MgCd4O5 (Cm)

MgCd4O5 was built from MgZn4O5 (Cm; itself made from ZnO by substitution) by replacing Zn by Cd.

The geometry is from PBEsol (420 eV cutoff) under symmetry constraints. Single-point runs followed with r2SCAN+D4. Values from the machine-learned potential SevenNet-l3i5 follow a separate relaxation.

Computing times, on virtual CPUs of a shared Intel Xeon (Granite Rapids) server
Method | k-points | One run
PBEsol | 9×9×4 | 5.1 min on 1 CPU
r2SCAN+D4 | 9×9×4 | 4.2 min on 1 CPU
SevenNet-l3i5 | n/a | under 1 s on 1 CPU
One run is the wall time to compute the 10-atom cell from scratch, at fixed geometry with those k-points, plus any analysis of its bands, orbitals and charges, which differs between methods.

The crystal is monoclinic (Cm). Its primitive cell in POSCAR format:
MgCd4O5
1.0
5.8091 -1.7399 0.0037
5.8091 1.7399 0.0037
-4.22 0 7.4942
O Mg Cd
5 1 4
Direct
0.4025 0.4025 0.8547
0.7815 0.7815 0.4431
0.2049 0.2049 0.0468
0.592 0.592 0.6238
0.0168 0.0168 0.2768
0.598 0.598 0.3981
0.0063 0.0063 0.0149
0.3946 0.3946 0.5959
0.8085 0.8085 0.2084
0.1947 0.1947 0.7875

Mg has 4 O at 1.97 to 2.01 Å; Cd has 4 O at 2.17 to 2.19 Å.

Method | Band gap (eV) | Formation energy (eV/atom) | Volume per atom (Å³)
PBEsol | 0.09 | −1.324 | 15.15
SevenNet-l3i5 | n/a | −1.311 | 16.04
r2SCAN+D4 | 0.55 | n/a | n/a

The PBEsol gap is so narrow that the bands may be crossed or inverted.